Relaxed structures: La2O2S

Films of La2O2S with (10-11) faces were cut to different thicknesses. Each has the bulk's composition, and bare surfaces. The in-plane lattice was held at the bulk's, and all atoms relaxed.

The (10-11) surface of La2O2S (P-3m1), 6.2 Å film, relaxed in r2SCAN (VASP):
10
Lattice="4.0543 0 0 -2.0272 7.7916 0 0 0 17.9348" pbc="T T F"
O 2.027 1.227 6.708
La 0 2.317 7.193
S 2.027 4.715 7.277
La 0 6.959 7.759
O 0 0.23 8.471
O 0 2.947 9.464
La 2.027 4.01 10.176
La 0 0.86 10.741
S 0 6.254 10.658
O 2.027 1.951 11.227

The (10-11) surface of La2O2S (P-3m1), 6.2 Å film, relaxed in PBEsol (Quantum ESPRESSO):
10
Lattice="4.0205 0 0 -2.0102 7.7074 0 0 0 17.9348" pbc="T T F"
O 2.01 1.216 6.71
La 0 2.301 7.21
S 2.01 4.656 7.308
La 0 6.876 7.76
O 0 0.226 8.466
O 0 2.917 9.469
La 2.01 3.974 10.175
S 0 6.195 10.626
La 0 0.843 10.725
O 2.01 1.927 11.225

The (10-11) surface of La2O2S (P-3m1), 9.3 Å film, relaxed in r2SCAN (VASP):
15
Lattice="4.0543 0 0 -2.0272 7.7916 0 0 0 21.0377" pbc="T T F"
O 2.027 1.262 6.698
La 0 2.337 7.241
S 2.027 4.72 7.278
La 0 6.964 7.66
O 0 0.213 8.426
O 0 2.891 9.571
La 2.027 4.001 10.275
S 0 6.279 10.519
La 0 0.765 10.763
O 2.027 1.876 11.467
O 2.027 4.553 12.612
La 0 5.594 13.378
S 0 0.046 13.76
La 2.027 2.429 13.796
O 0 3.504 14.34

The (10-11) surface of La2O2S (P-3m1), 9.3 Å film, relaxed in PBEsol (Quantum ESPRESSO):
15
Lattice="4.0205 0 0 -2.0102 7.7074 0 0 0 21.0377" pbc="T T F"
O 2.01 1.242 6.717
La 0 2.31 7.268
S 2.01 4.659 7.321
La 0 6.873 7.684
O 0 0.201 8.441
O 0 2.859 9.577
La 2.01 3.964 10.276
S 0 6.211 10.519
La 0 0.751 10.762
O 2.01 1.856 11.461
O 2.01 4.514 12.597
La 0 5.55 13.354
S 0 0.056 13.717
La 2.01 2.404 13.77
O 0 3.473 14.321

The (10-11) surface of La2O2S (P-3m1), 12.4 Å film, relaxed in r2SCAN (VASP):
20
Lattice="4.0543 0 0 -2.0272 7.7916 0 0 0 24.1406" pbc="T T F"
O 2.027 1.274 6.681
La 0 2.35 7.222
S 2.027 4.722 7.277
La 0 6.964 7.635
O 0 0.219 8.39
O 0 2.897 9.562
La 2.027 3.993 10.297
S 0 6.278 10.497
La 0 0.763 10.708
O 2.027 1.862 11.446
O 2.027 4.493 12.695
La 0 5.592 13.433
S 0 0.077 13.643
La 2.027 2.361 13.844
O 0 3.458 14.579
O 0 6.136 15.75
La 2.027 7.182 16.506
S 2.027 1.633 16.864
La 0 4.005 16.918
O 2.027 5.081 17.46

The (10-11) surface of La2O2S (P-3m1), 12.4 Å film, relaxed in PBEsol (Quantum ESPRESSO):
20
Lattice="4.0205 0 0 -2.0102 7.7074 0 0 0 24.1406" pbc="T T F"
O 2.01 1.246 6.71
La 0 2.317 7.262
S 2.01 4.654 7.337
La 0 6.868 7.671
O 0 0.201 8.418
O 0 2.859 9.582
La 2.01 3.951 10.311
S 0 6.207 10.509
La 0 0.742 10.722
O 2.01 1.833 11.455
O 2.01 4.453 12.685
La 0 5.544 13.419
S 0 0.079 13.632
La 2.01 2.335 13.829
O 0 3.427 14.559
O 0 6.085 15.723
La 2.01 7.126 16.47
S 2.01 1.633 16.804
La 0 3.97 16.878
O 2.01 5.04 17.431
